Crystal record: MnFePt (I4mm)

This crystal was derived from MnFeNi (Fmm2; itself made from Fe by substitution) by replacing Ni by Pt.

We optimised the atoms and lattice with plane-wave PBE, keeping the symmetry. We then ran r2SCAN on the result. For comparison we relaxed it with the machine-learned potential MACE-MPA-0.

Computing times, on virtual CPUs of a shared Intel Xeon (Granite Rapids) server
Method | k-points | One run
PBE | 14×14×4 | 1.7 min on 4 CPUs
r2SCAN | 14×14×4 | 2.7 min on 4 CPUs
MACE-MPA-0 | n/a | under 1 s on 1 CPU
One run is the wall time to compute the 6-atom cell from scratch, at fixed geometry with those k-points, plus any analysis of its bands, orbitals and charges, which differs between methods.

The density of states is a broadened average over interpolated bands, and can be 20% or more from the value at the Fermi level itself. The formation energy's elemental references include antiferromagnetic fcc Mn. Bulk MnFePt was computed with one antiparallel order, which can lower its symmetry. At its relaxed geometry under PBE, the parallel order ends about 55 meV per magnetic atom higher, and no other order was tried.

Formation energy (eV/atom): PBE gives −0.085, MACE-MPA-0 gives −0.105
Volume per atom (Å³): PBE gives 13.51, MACE-MPA-0 gives 13.82
Bulk modulus (GPa): MACE-MPA-0 gives 126
Density of states within 0.4 eV of E_F (states/eV per atom): PBE gives 1.06, r2SCAN gives 0.61

It has no band gap in PBE, and the states at the Fermi level are mainly Mn d and Fe d.

At 0 K, MACE-MPA-0 finds no imaginary vibration at the zone centre.

data_MnFePt
_symmetry_space_group_name_H-M 'I4mm'
_symmetry_Int_Tables_number 107
_cell_length_a 2.716
_cell_length_b 2.716
_cell_length_c 10.992
_cell_angle_alpha 90
_cell_angle_beta 90
_cell_angle_gamma 90
loop_
_atom_site_label
_atom_site_fract_x
_atom_site_fract_y
_atom_site_fract_z
Mn1 0 0 0.66
Fe1 0 0 0.0053
Pt1 0 0 0.3346